Relaxed structures: KLiNb2O6

In KLiNb2O6, every Nb atom was replaced by Ta or Bi. Each began in the structure of KLiNb2O6, and the atoms and the lattice relaxed within its symmetry.

KLiNb2O6 (R3), unstable to distortion according to a learned potential, relaxed in PBE (SIESTA):
{"group": "R3", "cell": {"a": 5.622, "c": 14.157}, "sites": [["K", "3a", 0, 0, 0.754], ["Li", "3a", 0, 0, 0.2022], ["Nb", "3a", 0, 0, 0.5011], ["Nb", "3a", 0, 0, 0.997], ["O", "9b", 0.0087, 0.5237, 0.7695], ["O", "9b", 0.1219, 0.3334, 0.5979]]}

KLiTa2O6 (R3), relaxed in PBE (SIESTA):
{"group": "R3", "cell": {"a": 5.603, "c": 14.024}, "sites": [["K", "3a", 0, 0, 0.7555], ["Li", "3a", 0, 0, 0.2054], ["O", "9b", 0.0009, 0.5428, 0.2628], ["O", "9b", 0.0095, 0.486, 0.7672], ["Ta", "3a", 0, 0, 0.0008], ["Ta", "3a", 0, 0, 0.5045]]}

KLiBi2O6 (R3), relaxed in PBE (SIESTA):
{"group": "R3", "cell": {"a": 5.89, "c": 14.82}, "sites": [["Bi", "3a", 0, 0, 0.0019], ["Bi", "3a", 0, 0, 0.4952], ["K", "3a", 0, 0, 0.2542], ["Li", "3a", 0, 0, 0.7964], ["O", "9b", 0.0438, 0.3442, 0.0716], ["O", "9b", 0.1105, 0.7406, 0.5604]]}

KLiBi2O6 (R3), held on the lattice of KLiNb2O6, relaxed in PBE (SIESTA):
{"group": "R3", "cell": {"a": 5.622, "c": 14.157}, "sites": [["Bi", "3a", 0, 0, 0.0052], ["Bi", "3a", 0, 0, 0.497], ["K", "3a", 0, 0, 0.2556], ["Li", "3a", 0, 0, 0.7919], ["O", "9b", 0.0246, 0.351, 0.0699], ["O", "9b", 0.1045, 0.7315, 0.5614]]}
